Relaxed structures: Ca3MnN3

One point defect at a time was put into Ca3MnN3: N vacancy (6-fold site); Mn vacancy. The perfect cell has 56 atoms. Its lattice was held, and the atoms relaxed.

Ca3MnN3 (Cmcm), spin-polarized, relaxed in r2SCAN:
{"group": "Cmcm", "cell": {"a": 8.338, "b": 10.186, "c": 5.011}, "sites": [["Ca", "4c", 0, 0.1078, 0.25], ["Ca", "8g", 0.2124, 0.384, 0.25], ["Mn", "4c", 0, 0.3005, 0.75], ["N", "4c", 0, 0.1255, 0.75], ["N", "8g", 0.1921, 0.3745, 0.75]]}

Ca3MnN3 (Cmcm), spin-polarized, relaxed in PBEsol:
{"group": "Cmcm", "cell": {"a": 8.247, "b": 10.089, "c": 4.976}, "sites": [["Ca", "4c", 0, 0.1083, 0.75], ["Ca", "8g", 0.211, 0.3836, 0.75], ["Mn", "4c", 0, 0.3004, 0.25], ["N", "4c", 0, 0.1259, 0.25], ["N", "8g", 0.1924, 0.3749, 0.25]]}

Ca3MnN3 (Cmcm), spin-polarized, relaxed in r2SCAN+rVV10:
{"group": "Cmcm", "cell": {"a": 8.31, "b": 10.149, "c": 4.997}, "sites": [["Ca", "4c", 0, 0.108, 0.75], ["Ca", "8g", 0.212, 0.3838, 0.75], ["Mn", "4c", 0, 0.3007, 0.25], ["N", "4c", 0, 0.1255, 0.25], ["N", "8g", 0.1928, 0.3746, 0.25]]}

A neutral N vacancy (6-fold site) in Ca3MnN3 (Cmcm), 56-atom cell, spin-polarized, relaxed in PBEsol (doubtful):
{"group": "Fmm2", "cell": {"a": 9.951, "b": 16.495, "c": 20.177}, "sites": [["Ca", "4a", 0, 0, 0.3203], ["Ca", "4a", 0, 0, 0.8162], ["Ca", "8b", 0.25, 0.25, 0.1789], ["Ca", "8c", 0, 0.1053, 0.6823], ["Ca", "8c", 0, 0.1065, 0.1843], ["Ca", "8c", 0, 0.144, 0.9344], ["Ca", "8c", 0, 0.1451, 0.4327], ["Ca", "8c", 0, 0.2485, 0.5711], ["Ca", "8d", 0.2453, 0, 0.4295], ["Ca", "16e", 0.2494, 0.1446, 0.8167], ["Ca", "16e", 0.2499, 0.1052, 0.5663], ["Mn", "4a", 0, 0, 0.0325], ["Mn", "4a", 0, 0, 0.5247], ["Mn", "8b", 0.25, 0.25, 0.4743], ["Mn", "8c", 0, 0.249, 0.7756], ["Mn", "8d", 0.2499, 0, 0.7248], ["N", "4a", 0, 0, 0.4372], ["N", "8b", 0.25, 0.25, 0.0616], ["N", "8c", 0, 0.0963, 0.5617], ["N", "8c", 0, 0.0971, 0.0622], ["N", "8c", 0, 0.1525, 0.8136], ["N", "8c", 0, 0.1542, 0.3119], ["N", "8c", 0, 0.2492, 0.6883], ["N", "8d", 0.2491, 0, 0.8123], ["N", "16e", 0.2488, 0.1534, 0.9373], ["N", "16e", 0.25, 0.0964, 0.1877]]}

A neutral N vacancy (6-fold site) in Ca3MnN3 (Cmcm), 56-atom cell, spin-polarized, relaxed in r2SCAN+rVV10 (doubtful):
{"group": "Fmm2", "cell": {"a": 9.994, "b": 16.62, "c": 20.297}, "sites": [["Ca", "4a", 0, 0, 0.3195], ["Ca", "4a", 0, 0, 0.8164], ["Ca", "8b", 0.25, 0.25, 0.1788], ["Ca", "8c", 0, 0.1057, 0.6818], ["Ca", "8c", 0, 0.1076, 0.1817], ["Ca", "8c", 0, 0.1446, 0.4325], ["Ca", "8c", 0, 0.1448, 0.9371], ["Ca", "8c", 0, 0.2488, 0.571], ["Ca", "8d", 0.2432, 0, 0.4291], ["Ca", "16e", 0.2483, 0.107, 0.0665], ["Ca", "16e", 0.249, 0.1441, 0.8171], ["Mn", "4a", 0, 0, 0.0324], ["Mn", "4a", 0, 0, 0.5247], ["Mn", "8b", 0.25, 0.25, 0.474], ["Mn", "8c", 0, 0.249, 0.7761], ["Mn", "8d", 0.2496, 0, 0.7249], ["N", "4a", 0, 0, 0.4365], ["N", "8b", 0.25, 0.25, 0.0612], ["N", "8c", 0, 0.0957, 0.5619], ["N", "8c", 0, 0.1063, 0.0599], ["N", "8c", 0, 0.1526, 0.8138], ["N", "8c", 0, 0.1542, 0.3123], ["N", "8c", 0, 0.2487, 0.6886], ["N", "8d", 0.2488, 0, 0.8128], ["N", "16e", 0.2496, 0.1528, 0.9377], ["N", "16e", 0.2499, 0.0963, 0.188]]}

A neutral Mn vacancy in Ca3MnN3 (Cmcm), 56-atom cell, spin-polarized, relaxed in r2SCAN:
{"group": "Fmm2", "cell": {"a": 10.022, "b": 16.676, "c": 20.371}, "sites": [["Ca", "4a", 0, 0, 0.3201], ["Ca", "4a", 0, 0, 0.8175], ["Ca", "8b", 0.25, 0.25, 0.1773], ["Ca", "8c", 0, 0.106, 0.6829], ["Ca", "8c", 0, 0.1082, 0.1809], ["Ca", "8c", 0, 0.1325, 0.9463], ["Ca", "8c", 0, 0.1444, 0.4325], ["Ca", "8c", 0, 0.2456, 0.5711], ["Ca", "8d", 0.2412, 0, 0.9263], ["Ca", "16e", 0.2283, 0.1073, 0.0662], ["Ca", "16e", 0.2471, 0.1433, 0.8177], ["Mn", "4a", 0, 0, 0.5246], ["Mn", "8b", 0.25, 0.25, 0.4743], ["Mn", "8c", 0, 0.2499, 0.276], ["Mn", "8d", 0.2499, 0, 0.2236], ["N", "4a", 0, 0, 0.4371], ["N", "4a", 0, 0, 0.9238], ["N", "8b", 0.25, 0.25, 0.061], ["N", "8c", 0, 0.0909, 0.56], ["N", "8c", 0, 0.1213, 0.0685], ["N", "8c", 0, 0.1541, 0.312], ["N", "8c", 0, 0.1562, 0.8105], ["N", "8c", 0, 0.247, 0.6896], ["N", "8d", 0.2461, 0, 0.3106], ["N", "16e", 0.2474, 0.0954, 0.6881], ["N", "16e", 0.2494, 0.1541, 0.4393]]}

A neutral Mn vacancy in Ca3MnN3 (Cmcm), 56-atom cell, spin-polarized, relaxed in PBEsol:
{"group": "Fmm2", "cell": {"a": 9.951, "b": 16.495, "c": 20.177}, "sites": [["Ca", "4a", 0, 0, 0.3195], ["Ca", "4a", 0, 0, 0.8173], ["Ca", "8b", 0.25, 0.25, 0.1779], ["Ca", "8c", 0, 0.1052, 0.6825], ["Ca", "8c", 0, 0.1075, 0.1812], ["Ca", "8c", 0, 0.1335, 0.9455], ["Ca", "8c", 0, 0.1448, 0.4325], ["Ca", "8c", 0, 0.2451, 0.5704], ["Ca", "8d", 0.2413, 0, 0.9266], ["Ca", "16e", 0.229, 0.1066, 0.0661], ["Ca", "16e", 0.2476, 0.1441, 0.8175], ["Mn", "4a", 0, 0, 0.5244], ["Mn", "8b", 0.25, 0.25, 0.4744], ["Mn", "8c", 0, 0.2499, 0.2758], ["Mn", "8d", 0.2499, 0, 0.7239], ["N", "4a", 0, 0, 0.4366], ["N", "4a", 0, 0, 0.9243], ["N", "8b", 0.25, 0.25, 0.0609], ["N", "8c", 0, 0.0919, 0.5605], ["N", "8c", 0, 0.1211, 0.0686], ["N", "8c", 0, 0.1533, 0.312], ["N", "8c", 0, 0.1559, 0.8113], ["N", "8c", 0, 0.2468, 0.6894], ["N", "8d", 0.2474, 0, 0.3107], ["N", "16e", 0.248, 0.0956, 0.6882], ["N", "16e", 0.2499, 0.154, 0.4393]]}

A neutral Mn vacancy in Ca3MnN3 (Cmcm), 56-atom cell, spin-polarized, relaxed in r2SCAN+rVV10:
{"group": "Fmm2", "cell": {"a": 9.994, "b": 16.62, "c": 20.297}, "sites": [["Ca", "4a", 0, 0, 0.32], ["Ca", "4a", 0, 0, 0.8173], ["Ca", "8b", 0.25, 0.25, 0.1774], ["Ca", "8c", 0, 0.1059, 0.6829], ["Ca", "8c", 0, 0.1077, 0.1809], ["Ca", "8c", 0, 0.1327, 0.9464], ["Ca", "8c", 0, 0.1447, 0.4327], ["Ca", "8c", 0, 0.2456, 0.5709], ["Ca", "8d", 0.2412, 0, 0.9266], ["Ca", "16e", 0.2289, 0.1069, 0.0662], ["Ca", "16e", 0.247, 0.1434, 0.8178], ["Mn", "4a", 0, 0, 0.5248], ["Mn", "8b", 0.25, 0.25, 0.4742], ["Mn", "8c", 0, 0.2498, 0.2761], ["Mn", "8d", 0.2499, 0, 0.2235], ["N", "4a", 0, 0, 0.4372], ["N", "4a", 0, 0, 0.9239], ["N", "8b", 0.25, 0.25, 0.061], ["N", "8c", 0, 0.0914, 0.5601], ["N", "8c", 0, 0.1208, 0.0683], ["N", "8c", 0, 0.1539, 0.3119], ["N", "8c", 0, 0.156, 0.8104], ["N", "8c", 0, 0.2471, 0.6895], ["N", "8d", 0.2461, 0, 0.3107], ["N", "16e", 0.2473, 0.0958, 0.6881], ["N", "16e", 0.2494, 0.1537, 0.439]]}
